Relaxed structures: MgCd3SeTe3

One point defect at a time was put into MgCd3SeTe3: Cd vacancy (site 2 of 3); Te vacancy (site 1 of 3). The perfect cell has 32 atoms. Its lattice was held, and the atoms relaxed.

MgCd3SeTe3 (Pmm2), relaxed in r2SCAN (VASP):
{"group": "Pmm2", "cell": {"a": 4.549, "b": 4.559, "c": 12.722}, "sites": [["Cd", "1a", 0, 0, 0.518], ["Cd", "1a", 0, 0, 0.9911], ["Cd", "1d", 0.5, 0.5, 0.255], ["Mg", "1d", 0.5, 0.5, 0.7338], ["Se", "1b", 0, 0.5, 0.6325], ["Te", "1b", 0, 0.5, 0.1234], ["Te", "1c", 0.5, 0, 0.3869], ["Te", "1c", 0.5, 0, 0.8593]]}

MgCd3SeTe3 (Pmm2), relaxed in PBEsol (VASP):
{"group": "Pmm2", "cell": {"a": 4.521, "b": 4.523, "c": 12.605}, "sites": [["Cd", "1a", 0, 0, 0.0078], ["Cd", "1a", 0, 0, 0.4832], ["Cd", "1d", 0.5, 0.5, 0.7452], ["Mg", "1d", 0.5, 0.5, 0.2663], ["Se", "1c", 0.5, 0, 0.369], ["Te", "1b", 0, 0.5, 0.1387], ["Te", "1b", 0, 0.5, 0.6137], ["Te", "1c", 0.5, 0, 0.8761]]}

A neutral Cd vacancy (site 2 of 3) in MgCd3SeTe3 (Pmm2), 32-atom cell, relaxed in r2SCAN (VASP):
{"group": "Fmm2", "cell": {"a": 9.099, "b": 18.235, "c": 25.445}, "sites": [["Cd", "4a", 0, 0, 0.0059], ["Cd", "4a", 0, 0, 0.246], ["Cd", "4a", 0, 0, 0.5052], ["Cd", "8c", 0, 0.2487, 0.5039], ["Cd", "8c", 0, 0.2491, 0.2391], ["Cd", "16e", 0.248, 0.12, 0.8694], ["Mg", "16e", 0.244, 0.1252, 0.6364], ["Se", "8c", 0, 0.1226, 0.1845], ["Se", "8c", 0, 0.1273, 0.6867], ["Te", "8b", 0.25, 0.25, 0.0699], ["Te", "8b", 0.25, 0.25, 0.3078], ["Te", "8c", 0, 0.1234, 0.4365], ["Te", "8c", 0, 0.1247, 0.9383], ["Te", "8d", 0.2274, 0, 0.801], ["Te", "8d", 0.2491, 0, 0.5713]]}

A neutral Cd vacancy (site 2 of 3) in MgCd3SeTe3 (Pmm2), 32-atom cell, relaxed in PBEsol (VASP):
{"group": "Fmm2", "cell": {"a": 9.047, "b": 18.084, "c": 25.21}, "sites": [["Cd", "4a", 0, 0, 0.0053], ["Cd", "4a", 0, 0, 0.2476], ["Cd", "4a", 0, 0, 0.5046], ["Cd", "8c", 0, 0.2485, 0.5032], ["Cd", "8c", 0, 0.2492, 0.2395], ["Cd", "16e", 0.2478, 0.1194, 0.869], ["Mg", "16e", 0.2426, 0.1255, 0.6369], ["Se", "8c", 0, 0.1223, 0.1854], ["Se", "8c", 0, 0.1247, 0.6896], ["Te", "8b", 0.25, 0.25, 0.0691], ["Te", "8b", 0.25, 0.25, 0.308], ["Te", "8c", 0, 0.1232, 0.4357], ["Te", "8c", 0, 0.1247, 0.9377], ["Te", "8d", 0.223, 0, 0.7999], ["Te", "8d", 0.249, 0, 0.5705]]}

A neutral Te vacancy (site 1 of 3) in MgCd3SeTe3 (Pmm2), 32-atom cell, relaxed in r2SCAN (VASP):
{"group": "Fmm2", "cell": {"a": 9.099, "b": 18.235, "c": 25.445}, "sites": [["Cd", "8b", 0.25, 0.25, 0.251], ["Cd", "8b", 0.25, 0.25, 0.4987], ["Cd", "8c", 0, 0.0777, 0.6116], ["Cd", "8c", 0, 0.1389, 0.1274], ["Cd", "8d", 0.2119, 0, 0.9861], ["Cd", "8d", 0.2444, 0, 0.2526], ["Mg", "8c", 0, 0.1248, 0.3842], ["Mg", "8c", 0, 0.1262, 0.8813], ["Se", "16e", 0.2486, 0.1261, 0.9363], ["Te", "4a", 0, 0, 0.0651], ["Te", "4a", 0, 0, 0.3218], ["Te", "4a", 0, 0, 0.8195], ["Te", "8c", 0, 0.2314, 0.5623], ["Te", "8c", 0, 0.248, 0.3194], ["Te", "16e", 0.2387, 0.1238, 0.6855]]}

A neutral Te vacancy (site 1 of 3) in MgCd3SeTe3 (Pmm2), 32-atom cell, relaxed in PBEsol (VASP):
{"group": "Fmm2", "cell": {"a": 9.047, "b": 18.084, "c": 25.21}, "sites": [["Cd", "8b", 0.25, 0.25, 0.2503], ["Cd", "8b", 0.25, 0.25, 0.4996], ["Cd", "8c", 0, 0.0779, 0.6112], ["Cd", "8c", 0, 0.1388, 0.1275], ["Cd", "8d", 0.2117, 0, 0.9872], ["Cd", "8d", 0.2446, 0, 0.2519], ["Mg", "8c", 0, 0.1248, 0.3843], ["Mg", "8c", 0, 0.126, 0.8815], ["Se", "16e", 0.2485, 0.1263, 0.9373], ["Te", "4a", 0, 0, 0.0664], ["Te", "4a", 0, 0, 0.3206], ["Te", "4a", 0, 0, 0.8182], ["Te", "8c", 0, 0.2308, 0.5631], ["Te", "8c", 0, 0.2479, 0.3182], ["Te", "16e", 0.2375, 0.1237, 0.6848]]}
